Relaxed structures: MgZnO2

Biaxial strain was applied to MgZnO2 in the (0001) plane. Positive strain is tensile. Indices refer to the conventional cell of the ordered crystal (R3m). On the cubic axes of the simpler crystal in which Mg and Zn aren't told apart, (0001) is of the type {111}. The atoms and the rest of the lattice relaxed, so that the only stress is the imposed one.

MgZnO2 (R3m), relaxed in PBEsol+D3(BJ) (VASP):
{"group": "R3m", "cell": {"a": 3.213, "c": 15.596}, "sites": [["Mg", "3a", 0, 0, 0.9985], ["O", "3a", 0, 0, 0.1244], ["O", "3a", 0, 0, 0.6264], ["Zn", "3a", 0, 0, 0.5008]]}

MgZnO2 (R3m), relaxed in r2SCAN+D3(BJ)-ATM (our DFT code):
{"group": "R3m", "cell": {"a": 3.219, "c": 15.667}, "sites": [["Mg", "3a", 0, 0, 0.9988], ["O", "3a", 0, 0, 0.1243], ["O", "3a", 0, 0, 0.6262], ["Zn", "3a", 0, 0, 0.5008]]}

MgZnO2 (R3m), -1.2% biaxial strain in the (0001) plane, relaxed in r2SCAN (our DFT code):
{"group": "R3m", "cell": {"a": 3.189, "c": 15.846}, "sites": [["Mg", "3a", 0, 0, 0.9994], ["O", "3a", 0, 0, 0.1235], ["O", "3a", 0, 0, 0.6255], ["Zn", "3a", 0, 0, 0.5016]]}

MgZnO2 (R3m), -1.2% biaxial strain in the (0001) plane, relaxed in PBEsol+D3(BJ) (VASP):
{"group": "R3m", "cell": {"a": 3.174, "c": 15.747}, "sites": [["Mg", "3a", 0, 0, 0.9992], ["O", "3a", 0, 0, 0.1235], ["O", "3a", 0, 0, 0.6256], ["Zn", "3a", 0, 0, 0.5017]]}

MgZnO2 (R3m), -1.2% biaxial strain in the (0001) plane, relaxed in r2SCAN+D3(BJ)-ATM (our DFT code):
{"group": "R3m", "cell": {"a": 3.181, "c": 15.808}, "sites": [["Mg", "3a", 0, 0, 0.9994], ["O", "3a", 0, 0, 0.1234], ["O", "3a", 0, 0, 0.6255], ["Zn", "3a", 0, 0, 0.5016]]}

MgZnO2 (R3m), -1.2% biaxial strain in the (0001) plane, relaxed in LDA (SIESTA):
{"group": "R3m", "cell": {"a": 3.167, "c": 15.714}, "sites": [["Mg", "3a", 0, 0, 0.0007], ["O", "3a", 0, 0, 0.3749], ["O", "3a", 0, 0, 0.8759], ["Zn", "3a", 0, 0, 0.4985]]}

MgZnO2 (R3m), +1.2% biaxial strain in the (0001) plane, relaxed in r2SCAN (our DFT code):
{"group": "R3m", "cell": {"a": 3.266, "c": 15.574}, "sites": [["Mg", "3a", 0, 0, 0.0019], ["O", "3a", 0, 0, 0.3732], ["O", "3a", 0, 0, 0.8749], ["Zn", "3a", 0, 0, 0.5]]}

MgZnO2 (R3m), +1.2% biaxial strain in the (0001) plane, relaxed in PBEsol+D3(BJ) (VASP):
{"group": "R3m", "cell": {"a": 3.252, "c": 15.446}, "sites": [["Mg", "3a", 0, 0, 0.9978], ["O", "3a", 0, 0, 0.1252], ["O", "3a", 0, 0, 0.6271], ["Zn", "3a", 0, 0, 0.4999]]}

MgZnO2 (R3m), +1.2% biaxial strain in the (0001) plane, relaxed in r2SCAN+D3(BJ)-ATM (our DFT code):
{"group": "R3m", "cell": {"a": 3.258, "c": 15.529}, "sites": [["Mg", "3a", 0, 0, 0.9981], ["O", "3a", 0, 0, 0.1251], ["O", "3a", 0, 0, 0.6268], ["Zn", "3a", 0, 0, 0.5]]}

MgZnO2 (R3m), +1.2% biaxial strain in the (0001) plane, relaxed in LDA (SIESTA):
{"group": "R3m", "cell": {"a": 3.244, "c": 15.415}, "sites": [["Mg", "3a", 0, 0, 0.0021], ["O", "3a", 0, 0, 0.3735], ["O", "3a", 0, 0, 0.8741], ["Zn", "3a", 0, 0, 0.5002]]}

MgZnO2 (R3m), +2.4% biaxial strain in the (0001) plane, relaxed in r2SCAN (our DFT code):
{"group": "R3m", "cell": {"a": 3.305, "c": 15.442}, "sites": [["Mg", "3a", 0, 0, 0.9975], ["O", "3a", 0, 0, 0.1258], ["O", "3a", 0, 0, 0.6273], ["Zn", "3a", 0, 0, 0.4993]]}

MgZnO2 (R3m), +2.4% biaxial strain in the (0001) plane, relaxed in PBEsol+D3(BJ) (VASP):
{"group": "R3m", "cell": {"a": 3.29, "c": 15.3}, "sites": [["Mg", "3a", 0, 0, 0.9971], ["O", "3a", 0, 0, 0.1261], ["O", "3a", 0, 0, 0.6277], ["Zn", "3a", 0, 0, 0.4991]]}

MgZnO2 (R3m), +2.4% biaxial strain in the (0001) plane, relaxed in r2SCAN+D3(BJ)-ATM (our DFT code):
{"group": "R3m", "cell": {"a": 3.297, "c": 15.394}, "sites": [["Mg", "3a", 0, 0, 0.0025], ["O", "3a", 0, 0, 0.3726], ["O", "3a", 0, 0, 0.8742], ["Zn", "3a", 0, 0, 0.5008]]}

MgZnO2 (R3m), +2.4% biaxial strain in the (0001) plane, relaxed in LDA (SIESTA):
{"group": "R3m", "cell": {"a": 3.282, "c": 15.266}, "sites": [["Mg", "3a", 0, 0, 0.9972], ["O", "3a", 0, 0, 0.1267], ["O", "3a", 0, 0, 0.6271], ["Zn", "3a", 0, 0, 0.499]]}

MgZnO2 (R3m), +2.4% biaxial strain in the (0001) plane, other dimensions held, relaxed in r2SCAN (our DFT code):
{"group": "R3m", "cell": {"a": 3.305, "c": 15.709}, "sites": [["Mg", "3a", 0, 0, 0.9981], ["O", "3a", 0, 0, 0.1252], ["O", "3a", 0, 0, 0.6267], ["Zn", "3a", 0, 0, 0.5]]}

MgZnO2 (R3m), +2.4% biaxial strain in the (0001) plane, other dimensions held, relaxed in PBEsol+D3(BJ) (VASP):
{"group": "R3m", "cell": {"a": 3.29, "c": 15.596}, "sites": [["Mg", "3a", 0, 0, 0.9978], ["O", "3a", 0, 0, 0.1254], ["O", "3a", 0, 0, 0.6269], ["Zn", "3a", 0, 0, 0.4999]]}

MgZnO2 (R3m), +2.4% biaxial strain in the (0001) plane, other dimensions held, relaxed in r2SCAN+D3(BJ)-ATM (our DFT code):
{"group": "R3m", "cell": {"a": 3.297, "c": 15.667}, "sites": [["Mg", "3a", 0, 0, 0.0019], ["O", "3a", 0, 0, 0.3733], ["O", "3a", 0, 0, 0.8748], ["Zn", "3a", 0, 0, 0.5]]}

MgZnO2 (R3m), +2.4% biaxial strain in the (0001) plane, other dimensions held, relaxed in LDA (SIESTA):
{"group": "R3m", "cell": {"a": 3.282, "c": 15.564}, "sites": [["Mg", "3a", 0, 0, 0.9978], ["O", "3a", 0, 0, 0.126], ["O", "3a", 0, 0, 0.6263], ["Zn", "3a", 0, 0, 0.4998]]}
